Relaxed structures: BaMgGaSn2

Films of BaMgGaSn2 with (100) faces were cut to different thicknesses. Each has the bulk's composition, and bare surfaces. The in-plane lattice was held at the bulk's, and all atoms relaxed.

BaMgGaSn2 (I-4m2), relaxed in r2SCAN (VASP):
{"group": "I-4m2", "cell": {"a": 4.739, "c": 12.73}, "sites": [["Ba", "2a", 0, 0, 0], ["Ga", "2c", 0, 0.5, 0.25], ["Mg", "2d", 0, 0.5, 0.75], ["Sn", "4e", 0, 0, 0.3797]]}

The (100) surface of BaMgGaSn2 (I-4m2), 4.7 Å film, relaxed in r2SCAN (VASP):
10
Lattice="12.7295 0 0 0 4.7396 0 0 0 15.3382" pbc="T T F"
Mg 2.782 0 5.94
Sn 1.257 2.37 6.292
Ba 7.047 2.37 6.415
Ga 9.609 0 6.868
Sn 11.129 2.37 7.259
Sn 4.765 0 8.079
Ga 3.244 2.37 8.47
Ba 0.682 0 8.923
Sn 7.622 0 9.046
Mg 9.147 2.37 9.399

The (100) surface of BaMgGaSn2 (I-4m2), 4.7 Å film, relaxed in PBEsol (VASP):
10
Lattice="12.6744 0 0 0 4.6764 0 0 0 15.3382" pbc="T T F"
Mg 2.818 0 5.907
Sn 1.231 2.338 6.244
Ba 7.022 2.338 6.487
Ga 9.539 0 6.939
Sn 11.077 2.338 7.26
Sn 4.74 0 8.078
Ga 3.201 2.338 8.399
Ba 0.684 0 8.851
Sn 7.568 0 9.094
Mg 9.155 2.338 9.432

The (100) surface of BaMgGaSn2 (I-4m2), 7.0 Å film, relaxed in r2SCAN (VASP):
15
Lattice="12.7295 0 0 0 4.7396 0 0 0 17.6765" pbc="T T F"
Ga 9.594 0 6.235
Sn 1.394 2.37 6.194
Sn 11.141 2.37 6.346
Ba 6.919 2.37 6.523
Mg 2.873 0 7.026
Sn 5.105 0 8.838
Sn 8.173 0 8.838
Ba 12.507 0 8.838
Ga 2.434 2.37 8.838
Mg 9.775 2.37 8.838
Mg 2.873 0 10.65
Ba 6.919 2.37 11.153
Sn 11.141 2.37 11.33
Ga 9.594 0 11.441
Sn 1.394 2.37 11.482

The (100) surface of BaMgGaSn2 (I-4m2), 7.0 Å film, relaxed in PBEsol (VASP):
15
Lattice="12.6744 0 0 0 4.6764 0 0 0 17.6765" pbc="T T F"
Sn 1.356 2.338 6.199
Ga 9.535 0 6.288
Sn 11.085 2.338 6.352
Ba 6.917 2.338 6.551
Mg 2.874 0 7.032
Sn 5.105 0 8.838
Sn 8.119 0 8.838
Ba 12.468 0 8.838
Ga 2.424 2.338 8.838
Mg 9.746 2.338 8.838
Mg 2.874 0 10.644
Ba 6.917 2.338 11.125
Sn 11.085 2.338 11.325
Ga 9.535 0 11.388
Sn 1.356 2.338 11.477

The (100) surface of BaMgGaSn2 (I-4m2), 9.4 Å film, relaxed in r2SCAN (VASP):
20
Lattice="12.7295 0 0 0 4.7396 0 0 0 20.0147" pbc="T T F"
Ga 9.651 0 6.262
Mg 2.741 0 6.445
Sn 1.25 2.37 6.361
Ba 7.215 2.37 6.38
Sn 11.061 2.37 6.733
Sn 4.901 0 8.311
Ga 2.956 2.37 8.66
Sn 8.007 0 8.831
Ba 12.59 0 8.989
Mg 9.639 2.37 9.3
Mg 3.275 0 10.714
Ba 6.225 2.37 11.025
Sn 1.642 2.37 11.184
Ga 9.321 0 11.355
Sn 11.266 2.37 11.704
Sn 4.697 0 13.281
Ba 0.85 0 13.635
Mg 9.106 2.37 13.57
Sn 7.614 0 13.654
Ga 3.287 2.37 13.753

The (100) surface of BaMgGaSn2 (I-4m2), 9.4 Å film, relaxed in PBEsol (VASP):
20
Lattice="12.6744 0 0 0 4.6764 0 0 0 20.0147" pbc="T T F"
Ga 9.577 0 6.392
Sn 1.19 2.338 6.355
Ba 7.185 2.338 6.476
Mg 2.722 0 6.558
Sn 10.983 2.338 6.771
Sn 4.963 0 8.32
Ga 2.977 2.338 8.618
Sn 7.969 0 8.89
Ba 12.535 0 9.002
Mg 9.609 2.338 9.363
Mg 3.271 0 10.652
Ba 6.198 2.338 11.013
Sn 1.632 2.338 11.125
Ga 9.314 0 11.397
Sn 11.3 2.338 11.695
Sn 4.646 0 13.244
Ba 0.848 0 13.538
Mg 9.059 2.338 13.457
Ga 3.24 2.338 13.623
Sn 7.527 0 13.659
